Relaxed structures: AuSbS2

Hydrostatic pressure was applied to AuSbS2. The atoms and the lattice relaxed at each pressure.

AuSbS2 (C2/m), unstable to distortion according to a learned potential, relaxed in PBE (GPAW):
{"group": "C2/m", "cell": {"a": 7.004, "b": 3.875, "c": 7.362, "beta": 117.97}, "sites": [["Au", "2d", 0, 0.5, 0.5], ["S", "4i", 0.0498, 0, 0.7516], ["Sb", "2b", 0, 0.5, 0]]}

AuSbS2 (C2/m), at 0.5 GPa, relaxed in PBE (GPAW):
{"group": "C2/m", "cell": {"a": 6.984, "b": 3.873, "c": 7.297, "beta": 117.94}, "sites": [["Au", "2a", 0, 0, 0], ["S", "4i", 0.2057, 0.5, 0.2503], ["Sb", "2d", 0, 0.5, 0.5]]}

AuSbS2 (C2/m), at 1 GPa, relaxed in PBE (GPAW):
{"group": "C2/m", "cell": {"a": 6.969, "b": 3.872, "c": 7.193, "beta": 117.32}, "sites": [["Au", "2a", 0, 0, 0], ["S", "4i", 0.2091, 0.5, 0.249], ["Sb", "2d", 0, 0.5, 0.5]]}

AuSbS2 (C2/m), at 1.5 GPa, relaxed in PBE (GPAW):
{"group": "C2/m", "cell": {"a": 6.957, "b": 3.872, "c": 7.098, "beta": 116.78}, "sites": [["Au", "2a", 0, 0, 0], ["S", "4i", 0.2122, 0.5, 0.2478], ["Sb", "2d", 0, 0.5, 0.5]]}
